Relaxed structures: MgF2

The crystal structure of MgF2 was changed from rutile to fluorite or Pa-3. The composition was held, and the atoms and the lattice relaxed within each structure's symmetry.

MgF2 (P42/mnm), relaxed in optB88-vdW (SIESTA):
{"group": "P4_2/mnm", "cell": {"a": 4.672, "c": 3.107}, "sites": [["F", "4f", 0.1965, 0.8035, 0.5], ["Mg", "2a", 0, 0, 0]]}

MgF2 (Fm-3m), unstable to distortion according to a learned potential, relaxed in LDA (Quantum ESPRESSO):
{"group": "Fm-3m", "cell": {"a": 4.856}, "sites": [["F", "8c", 0.25, 0.25, 0.25], ["Mg", "4a", 0, 0, 0]]}

MgF2 (Fm-3m), unstable to distortion according to a learned potential, relaxed in optB88-vdW (SIESTA):
{"group": "Fm-3m", "cell": {"a": 4.985}, "sites": [["F", "8c", 0.25, 0.25, 0.25], ["Mg", "4a", 0, 0, 0]]}

MgF2 (Pa-3), relaxed in optB88-vdW (SIESTA):
{"group": "Pa-3", "cell": {"a": 5.004}, "sites": [["F", "8c", 0.1598, 0.6598, 0.8402], ["Mg", "4a", 0, 0, 0]]}
